Relaxed structures: SnGe

In SnGe, every Sn atom was replaced by Si, Ta or Pt. Each began in the structure of SnGe, and the atoms and the lattice relaxed within its symmetry.

SnGe (Imm2), relaxed in r2SCAN (our DFT code):
{"group": "Imm2", "cell": {"a": 4.323, "b": 14.216, "c": 7.496}, "sites": [["Ge", "4d", 0, 0.0899, 0.6499], ["Ge", "4d", 0, 0.1593, 0.3451], ["Sn", "4d", 0, 0.3469, 0.3226], ["Sn", "4d", 0, 0.4023, 0.6824]]}

SnGe (Imm2), relaxed in PBEsol (our DFT code):
{"group": "Imm2", "cell": {"a": 4.315, "b": 14.156, "c": 7.478}, "sites": [["Ge", "4d", 0, 0.3399, 0.655], ["Ge", "4d", 0, 0.4101, 0.3506], ["Sn", "4d", 0, 0.098, 0.317], ["Sn", "4d", 0, 0.152, 0.6774]]}

SnGe (Imm2), relaxed in HSE06 (our DFT code):
{"group": "Imm2", "cell": {"a": 4.323, "b": 14.208, "c": 7.492}, "sites": [["Ge", "4d", 0, 0.09, 0.6506], ["Ge", "4d", 0, 0.1591, 0.3447], ["Sn", "4d", 0, 0.3468, 0.3227], ["Sn", "4d", 0, 0.4023, 0.682]]}

SnGe (Imm2), relaxed in LC-ωPBE (our DFT code):
{"group": "Imm2", "cell": {"a": 4.216, "b": 13.883, "c": 7.327}, "sites": [["Ge", "4d", 0, 0.3412, 0.3447], ["Ge", "4d", 0, 0.4101, 0.6511], ["Sn", "4d", 0, 0.0976, 0.6813], ["Sn", "4d", 0, 0.1537, 0.3229]]}

SnGe (Imm2), relaxed in rev-vdW-DF2 (CP2K):
{"group": "Imm2", "cell": {"a": 4.409, "b": 14.498, "c": 7.629}, "sites": [["Ge", "4d", 0, 0.09, 0.6498], ["Ge", "4d", 0, 0.1598, 0.3444], ["Sn", "4d", 0, 0.3476, 0.3233], ["Sn", "4d", 0, 0.4026, 0.6826]]}

SiGe (Imm2), relaxed in r2SCAN (our DFT code):
{"group": "Imm2", "cell": {"a": 3.909, "b": 12.917, "c": 6.76}, "sites": [["Ge", "4d", 0, 0.0948, 0.3288], ["Ge", "4d", 0, 0.1564, 0.6707], ["Si", "4d", 0, 0.3433, 0.6631], ["Si", "4d", 0, 0.4076, 0.3374]]}

SiGe (Imm2), relaxed in HSE06 (our DFT code):
{"group": "Imm2", "cell": {"a": 3.914, "b": 12.917, "c": 6.769}, "sites": [["Ge", "4d", 0, 0.3438, 0.3293], ["Ge", "4d", 0, 0.4052, 0.6714], ["Si", "4d", 0, 0.0923, 0.6623], ["Si", "4d", 0, 0.1567, 0.3371]]}

SiGe (Imm2), relaxed in LC-ωPBE (our DFT code):
{"group": "Imm2", "cell": {"a": 3.853, "b": 12.739, "c": 6.677}, "sites": [["Ge", "4d", 0, 0.3436, 0.3303], ["Ge", "4d", 0, 0.4055, 0.6701], ["Si", "4d", 0, 0.0926, 0.6634], ["Si", "4d", 0, 0.1567, 0.3361]]}

TaGe (Cmmm), unstable to distortion according to a learned potential, relaxed in r2SCAN (our DFT code):
{"group": "Cmmm", "cell": {"a": 4.64, "b": 11.272, "c": 2.782}, "sites": [["Ge", "4j", 0, 0.3581, 0.5], ["Ta", "4i", 0, 0.1332, 0]]}

TaGe (Cmmm), unstable to distortion according to a learned potential, relaxed in PBEsol (our DFT code):
{"group": "Cmmm", "cell": {"a": 4.625, "b": 11.048, "c": 2.774}, "sites": [["Ge", "4j", 0, 0.3604, 0.5], ["Ta", "4i", 0, 0.134, 0]]}

TaGe (Cmmm), unstable to distortion according to a learned potential, relaxed in HSE06 (our DFT code):
{"group": "Cmmm", "cell": {"a": 4.624, "b": 11.277, "c": 2.782}, "sites": [["Ge", "4j", 0, 0.3599, 0.5], ["Ta", "4i", 0, 0.1329, 0]]}

PtGe (Imm2), unstable to distortion according to a learned potential, relaxed in r2SCAN (our DFT code):
{"group": "Imm2", "cell": {"a": 2.873, "b": 13.08, "c": 8.111}, "sites": [["Ge", "4d", 0, 0.0959, 0.6119], ["Ge", "4d", 0, 0.2035, 0.3513], ["Pt", "4d", 0, 0.3881, 0.3579], ["Pt", "4d", 0, 0.4002, 0.6789]]}

PtGe (Imm2), unstable to distortion according to a learned potential, relaxed in PBEsol (our DFT code):
{"group": "Imm2", "cell": {"a": 2.827, "b": 13.062, "c": 8.082}, "sites": [["Ge", "4d", 0, 0.2927, 0.3512], ["Ge", "4d", 0, 0.4037, 0.6088], ["Pt", "4d", 0, 0.0994, 0.6803], ["Pt", "4d", 0, 0.1084, 0.3597]]}

PtGe (Imm2), unstable to distortion according to a learned potential, relaxed in HSE06 (our DFT code):
{"group": "Imm2", "cell": {"a": 2.861, "b": 13.068, "c": 8.094}, "sites": [["Ge", "4d", 0, 0.2945, 0.6497], ["Ge", "4d", 0, 0.4037, 0.3891], ["Pt", "4d", 0, 0.1003, 0.3195], ["Pt", "4d", 0, 0.1103, 0.6417]]}

PtGe (Imm2), unstable to distortion according to a learned potential, relaxed in rev-vdW-DF2 (CP2K):
{"group": "Imm2", "cell": {"a": 2.895, "b": 13.266, "c": 8.16}, "sites": [["Ge", "4d", 0, 0.0961, 0.6089], ["Ge", "4d", 0, 0.2081, 0.3493], ["Pt", "4d", 0, 0.3921, 0.3604], ["Pt", "4d", 0, 0.4013, 0.6813]]}

PtGe (Imm2), held on the lattice of SnGe, relaxed in r2SCAN (our DFT code):
{"group": "Imm2", "cell": {"a": 4.33, "b": 14.208, "c": 7.493}, "sites": [["Ge", "4d", 0, 0.0907, 0.2511], ["Ge", "4d", 0, 0.2488, 0.7466], ["Pt", "4d", 0, 0.2418, 0.4116], ["Pt", "4d", 0, 0.4056, 0.5906]]}

PtGe (Imm2), held on the lattice of SnGe, relaxed in PBEsol (our DFT code):
{"group": "Imm2", "cell": {"a": 4.324, "b": 14.137, "c": 7.476}, "sites": [["Ge", "4d", 0, 0.2514, 0.7477], ["Ge", "4d", 0, 0.4079, 0.2498], ["Pt", "4d", 0, 0.0937, 0.5906], ["Pt", "4d", 0, 0.2564, 0.4119]]}

PtGe (Imm2), held on the lattice of SnGe, relaxed in HSE06 (our DFT code):
{"group": "Imm2", "cell": {"a": 4.328, "b": 14.207, "c": 7.485}, "sites": [["Ge", "4d", 0, 0.2487, 0.7503], ["Ge", "4d", 0, 0.4093, 0.2474], ["Pt", "4d", 0, 0.0944, 0.5872], ["Pt", "4d", 0, 0.2604, 0.4151]]}
